Relaxed structures: Nb2CrMn

Films of Nb2CrMn with (110) faces were cut to different thicknesses. Each has the bulk's composition, and bare surfaces. The in-plane lattice was held at the bulk's, and all atoms relaxed.

The (110) surface of Nb2CrMn (Fm-3m), 4.3 Å film, spin-polarized, relaxed in r2SCAN (VASP):
8
Lattice="4.3353 0 0 0 6.1311 0 0 0 15.1518" pbc="T T F"
Nb 0 1.543 6.346
Nb 0 4.588 6.346
Mn 2.168 0 6.673
Cr 2.168 3.066 6.651
Cr 0 0 8.5
Mn 0 3.066 8.479
Nb 2.168 1.523 8.805
Nb 2.168 4.608 8.805

The (110) surface of Nb2CrMn (Fm-3m), 4.3 Å film, spin-polarized, relaxed in PBEsol (GPAW):
8
Lattice="4.3052 0 0 0 6.0885 0 0 0 15.1518" pbc="T T F"
Nb 0 1.505 6.452
Nb 0 4.584 6.452
Cr 2.153 3.044 6.644
Mn 2.153 0 6.803
Mn 0 3.044 8.349
Cr 0 0 8.508
Nb 2.153 1.539 8.7
Nb 2.153 4.549 8.7

The (110) surface of Nb2CrMn (Fm-3m), 6.5 Å film, spin-polarized, relaxed in r2SCAN (VASP):
12
Lattice="4.3353 0 0 0 6.1311 0 0 0 17.3036" pbc="T T F"
Nb 0 1.546 6.334
Nb 0 4.585 6.334
Cr 2.168 3.066 6.545
Mn 2.168 0 6.551
Cr 0 0 8.652
Nb 2.168 1.537 8.652
Mn 0 3.066 8.652
Nb 2.168 4.594 8.652
Mn 2.168 0 10.753
Cr 2.168 3.066 10.758
Nb 0 1.546 10.969
Nb 0 4.585 10.969

The (110) surface of Nb2CrMn (Fm-3m), 6.5 Å film, spin-polarized, relaxed in PBEsol (GPAW):
12
Lattice="4.3052 0 0 0 6.0885 0 0 0 17.3036" pbc="T T F"
Nb 0 1.522 6.447
Nb 0 4.566 6.447
Mn 2.153 0 6.643
Cr 2.153 3.044 6.593
Cr 0 0 8.652
Nb 2.153 1.528 8.652
Mn 0 3.044 8.652
Nb 2.153 4.56 8.652
Mn 2.153 0 10.661
Cr 2.153 3.044 10.71
Nb 0 1.522 10.856
Nb 0 4.566 10.856

The (110) surface of Nb2CrMn (Fm-3m), 8.6 Å film, spin-polarized, relaxed in r2SCAN (VASP):
16
Lattice="4.3353 0 0 0 6.1311 0 0 0 19.4554" pbc="T T F"
Nb 0 1.547 6.354
Nb 0 4.584 6.354
Mn 2.168 0 6.507
Cr 2.168 3.066 6.511
Cr 0 0 8.59
Mn 0 3.066 8.599
Nb 2.168 1.538 8.654
Nb 2.168 4.593 8.654
Nb 0 1.528 10.802
Nb 0 4.603 10.802
Mn 2.168 0 10.856
Cr 2.168 3.066 10.866
Cr 0 0 12.944
Mn 0 3.066 12.949
Nb 2.168 1.518 13.102
Nb 2.168 4.613 13.102

The (110) surface of Nb2CrMn (Fm-3m), 8.6 Å film, spin-polarized, relaxed in PBEsol (GPAW):
16
Lattice="4.3052 0 0 0 6.0885 0 0 0 19.4554" pbc="T T F"
Nb 0 1.517 6.486
Nb 0 4.571 6.486
Cr 2.153 3.044 6.598
Mn 2.153 0 6.655
Cr 0 0 8.629
Mn 0 3.044 8.614
Nb 2.153 1.529 8.656
Nb 2.153 4.56 8.656
Mn 2.153 0 10.841
Nb 0 1.516 10.8
Cr 2.153 3.044 10.826
Nb 0 4.573 10.8
Mn 0 3.044 12.8
Cr 0 0 12.858
Nb 2.153 1.527 12.969
Nb 2.153 4.561 12.969

The (110) surface of Nb2CrMn (Fm-3m), 10.8 Å film, spin-polarized, relaxed in r2SCAN (VASP):
20
Lattice="4.3353 0 0 0 6.1311 0 0 0 21.6071" pbc="T T F"
Nb 0 1.551 6.366
Nb 0 4.58 6.366
Mn 2.168 0 6.497
Cr 2.168 3.066 6.498
Cr 0 0 8.56
Mn 0 3.066 8.573
Nb 2.168 1.542 8.665
Nb 2.168 4.59 8.665
Mn 2.168 0 10.804
Nb 0 1.535 10.804
Cr 2.168 3.066 10.804
Nb 0 4.596 10.804
Nb 2.168 1.542 12.943
Nb 2.168 4.59 12.943
Cr 0 0 13.047
Mn 0 3.066 13.034
Mn 2.168 0 15.11
Cr 2.168 3.066 15.11
Nb 0 1.551 15.241
Nb 0 4.58 15.241

The (110) surface of Nb2CrMn (Fm-3m), 10.8 Å film, spin-polarized, relaxed in PBEsol (GPAW):
20
Lattice="4.3052 0 0 0 6.0885 0 0 0 21.6071" pbc="T T F"
Nb 0 1.517 6.487
Nb 0 4.571 6.487
Mn 2.153 0 6.638
Cr 2.153 3.044 6.59
Cr 0 0 8.62
Mn 0 3.044 8.613
Nb 2.153 1.528 8.667
Nb 2.153 4.561 8.667
Mn 2.153 0 10.804
Nb 0 1.52 10.804
Cr 2.153 3.044 10.804
Nb 0 4.568 10.804
Nb 2.153 1.528 12.94
Nb 2.153 4.561 12.94
Cr 0 0 12.987
Mn 0 3.044 12.994
Mn 2.153 0 14.969
Cr 2.153 3.044 15.017
Nb 0 1.517 15.121
Nb 0 4.571 15.121
